Computed properties of Mg2AlNbO6 (Fm-3m)

This crystal was modelled from Sr2AlNbO6 (Fm-3m) by replacing Sr by Mg.

Method
Structure relaxed by HSE06 in the program VASP. Also run on that structure: RPA@r2SCAN (VASP). Relaxed separately: r2SCAN (VASP).

Computing times, on virtual CPUs of a shared Intel Xeon server
Method | k-points | One run
HSE06 (VASP) | 3×3×3 | 9 min on 2 CPUs
r2SCAN (VASP) | 6×6×6 | 89 s on 1 CPU
revTPSS (VASP) | 6×6×6 | 1.7 min on 1 CPU
r2SCANh (VASP) | 3×3×3 | 3.4 min on 8 CPUs
RPA@r2SCAN (VASP) | n/a | 52 min on 16 CPUs
One run is the wall time to compute the 10-atom cell from scratch, at fixed geometry with those k-points, plus any analysis of its bands, orbitals and charges, which differs between methods. Semilocal runs correct the energies, forces and stresses of HSE06 (VASP) and r2SCANh (VASP) for a coarse k-mesh, and a single run's time leaves them out. The RPA's time for a cell covers about twenty starts of its program, on the primitive cell and several k-meshes, which count as one run.

A machine-learned potential finds that this structure, once disturbed, distorts and gains at least 357 meV per atom. The RPA's numerical error is about 5 meV per atom in a crystal with a clear gap and 15 in one without, or at times three times that, so it doesn't resolve smaller differences. The HSE06 k-mesh is coarse, which can put its gap about 0.05 eV off.

Structure
The crystal is cubic (Fm-3m). Its primitive cell in extended XYZ format, in Å:
10
Lattice="0 3.769 3.769 3.769 0 3.769 3.769 3.769 0" pbc="T T T"
O 1.837 3.769 3.769
O 5.701 3.769 3.769
O 3.769 1.837 3.769
O 3.769 5.701 3.769
O 3.769 3.769 1.837
O 3.769 3.769 5.701
Al 0 0 0
Mg 1.885 1.885 1.885
Mg 5.654 5.654 5.654
Nb 3.769 3.769 3.769

Nb has 6 O at 1.93 Å; Al has 6 O at 1.84 Å.

Stability
At 0 K, HSE06 finds a vibration that is very soft or unstable.

Properties
Method | Band gap (eV) | Formation energy (eV/atom) | Volume per atom (Å³) | Harmonic-mean electron mass (m_e)
HSE06 | 3.16 | −2.522 | 10.71 | n/a
r2SCAN | 2.44 | −2.679 | 10.80 | 0.349
RPA@r2SCAN | n/a | −2.628 | n/a | n/a

In HSE06 the gap is direct; the valence edge is mainly O p; the conduction edge is mainly Mg s and O s. RevTPSS in the program VASP disagrees on the band gap, giving 1.60 eV.